Relaxed structures: HgSe

In HgSe, a fraction x of the Se atoms was replaced by S. Every composition used one cell of 12 atoms with 6 of these sites, and the atoms and the lattice relaxed.

HgSe (C2), relaxed in r2SCAN+D3(BJ) (our DFT code):
{"group": "C2", "cell": {"a": 7.476, "b": 4.319, "c": 9.808, "beta": 90.02}, "sites": [["Hg", "2a", 0, 0.7015, 0], ["Hg", "4c", 0.149, 0.149, 0.6667], ["Se", "2b", 0, 0.5097, 0.5], ["Se", "4c", 0.2451, 0.2454, 0.1667]]}

HgSe (C2), relaxed in rVV10 (our DFT code):
{"group": "C2", "cell": {"a": 7.577, "b": 4.38, "c": 9.974, "beta": 90.06}, "sites": [["Hg", "2a", 0, 0.6894, 0], ["Hg", "4c", 0.1546, 0.1546, 0.6667], ["Se", "2b", 0, 0.5204, 0.5], ["Se", "4c", 0.2397, 0.2404, 0.1666]]}

HgSe (C2), relaxed in SCAN+rVV10 (VASP):
{"group": "C2", "cell": {"a": 7.584, "b": 4.37, "c": 9.768, "beta": 90.06}, "sites": [["Hg", "2a", 0, 0.2824, 0], ["Hg", "4c", 0.1397, 0.8588, 0.3332], ["Se", "2b", 0, 0.5006, 0.5], ["Se", "4c", 0.2488, 0.2497, 0.167]]}

HgSe (C2), relaxed in LDA (CP2K):
{"group": "C2", "cell": {"a": 7.227, "b": 4.178, "c": 9.622, "beta": 90.04}, "sites": [["Hg", "2a", 0, 0.654, 0], ["Hg", "4c", 0.1714, 0.1719, 0.6666], ["Se", "2b", 0, 0.5446, 0.5], ["Se", "4c", 0.228, 0.2288, 0.1668]]}

Hg6Se5S (C2), relaxed in rVV10 (our DFT code):
{"group": "C2", "cell": {"a": 21.172, "b": 4.369, "c": 7.523, "beta": 110.44}, "sites": [["Hg", "4c", 0.0808, 0.2372, 0.9352], ["Hg", "4c", 0.083, 0.7362, 0.4273], ["Hg", "4c", 0.2491, 0.275, 0.7508], ["S", "2a", 0, 0.5849, 0], ["Se", "2b", 0, 0.1046, 0.5], ["Se", "4c", 0.1652, 0.8327, 0.9072], ["Se", "4c", 0.1668, 0.3241, 0.4036]]}

Hg6Se5S (C2), relaxed in LDA (CP2K):
{"group": "C2", "cell": {"a": 20.396, "b": 4.17, "c": 7.17, "beta": 110.36}, "sites": [["Hg", "4c", 0.0811, 0.2565, 0.9186], ["Hg", "4c", 0.0822, 0.7532, 0.4073], ["Hg", "4c", 0.2484, 0.2394, 0.7501], ["S", "2a", 0, 0.6091, 0], ["Se", "2b", 0, 0.1292, 0.5], ["Se", "4c", 0.1651, 0.8195, 0.8959], ["Se", "4c", 0.1663, 0.3123, 0.3902]]}

Hg2SeS (P1), relaxed in rVV10 (our DFT code):
12
Lattice="-4.3161 0.0044 -0.002 -0.0077 7.4738 -0.0054 2.1573 -3.732 -9.8117" pbc="T T T"
Hg -0.655 -1.09 -9.789
S 0.008 3.678 -8.228
Se -2.236 0.068 -8.136
Hg -2.821 4.766 -6.617
Hg -0.617 1.17 -6.472
Se -1.067 -1.823 -4.961
S -3.228 1.885 -4.857
Hg -3.071 0 -3.284
Hg -0.872 3.754 -3.261
S -3.27 5.637 -1.669
Se -1.032 1.795 -1.618
Hg -0.614 6.38 -0.028

Hg2SeS (P1), relaxed in SCAN+rVV10 (VASP):
12
Lattice="-4.309 0.0051 -0.0044 -0.0089 7.4464 -0.0075 2.1487 -3.7158 -9.6366" pbc="T T T"
Hg -0.616 -0.996 -9.609
S 0.078 3.674 -8.088
Se -2.158 0.08 -7.985
Hg -2.767 4.677 -6.506
Hg -0.573 1.087 -6.356
Se -1.111 5.558 -4.883
S 1.047 1.812 -4.763
Hg -3.161 -0.002 -3.228
Hg -0.962 3.729 -3.213
S -3.309 5.67 -1.651
Se -1.074 1.861 -1.58
Hg -0.577 6.437 -0.041

Hg2SeS (P1), relaxed in LDA (CP2K):
12
Lattice="-4.1165 0.0029 -0.0022 -0.005 7.1162 -0.0117 2.0559 -3.5442 -9.4385" pbc="T T T"
Hg -0.688 -1.19 -9.399
S -0.106 3.517 -7.91
Se -2.247 0.063 -7.844
Hg 1.351 4.676 -6.366
Hg -0.68 1.258 -6.235
Se -0.966 -1.638 -4.758
S -3.033 1.896 -4.692
Hg -2.787 0.004 -3.177
Hg -0.616 3.583 -3.122
Se -0.933 1.603 -1.569
S -3.067 5.287 -1.607
Hg -0.682 5.948 -0.044

Hg6SeS5 (P1), relaxed in rVV10 (our DFT code):
12
Lattice="-4.2704 0.0032 -0.006 -0.0056 7.3772 -0.0099 2.1242 -3.6771 -9.7142" pbc="T T T"
Hg -0.605 -1.012 -9.697
S -2.107 0.029 -8.097
S -0.019 3.649 -8.145
Hg -0.594 1.08 -6.491
Hg -2.791 4.716 -6.544
Se -1.045 -1.808 -4.872
S 1.039 1.851 -4.846
Hg -3.066 0.031 -3.228
Hg -0.917 3.649 -3.206
S -1.103 1.834 -1.584
S -3.227 5.561 -1.643
Hg -0.613 6.329 -0.035

Hg6SeS5 (P1), relaxed in LDA (CP2K):
12
Lattice="-4.0826 0.013 -0.0093 -0.0225 7.0282 -0.0165 2.0313 -3.4989 -9.3275" pbc="T T T"
Hg -0.663 -1.08 -9.321
S -2.136 0.03 -7.787
S -0.139 3.483 -7.821
Hg 1.327 4.645 -6.296
Hg -0.67 1.168 -6.232
Se -0.944 -1.613 -4.675
S -3.048 1.865 -4.668
Hg -2.775 0.036 -3.098
Hg -0.697 3.479 -3.09
S -3.054 5.206 -1.578
S -1.017 1.656 -1.531
Hg -0.68 5.897 -0.036

HgS (C2), relaxed in r2SCAN+D3(BJ) (our DFT code):
{"group": "C2", "cell": {"a": 7.238, "b": 4.18, "c": 9.549, "beta": 90.0}, "sites": [["Hg", "2a", 0, 0.7282, 0], ["Hg", "4c", 0.1358, 0.1358, 0.6667], ["S", "2b", 0, 0.4878, 0.5], ["S", "4c", 0.2439, 0.7562, 0.8333]]}

HgS (C2), relaxed in LDA (CP2K):
{"group": "C2", "cell": {"a": 7.007, "b": 4.049, "c": 9.285, "beta": 90.03}, "sites": [["Hg", "2a", 0, 0.6804, 0], ["Hg", "4c", 0.1591, 0.1593, 0.6666], ["S", "2b", 0, 0.5216, 0.5], ["S", "4c", 0.2392, 0.2397, 0.1666]]}
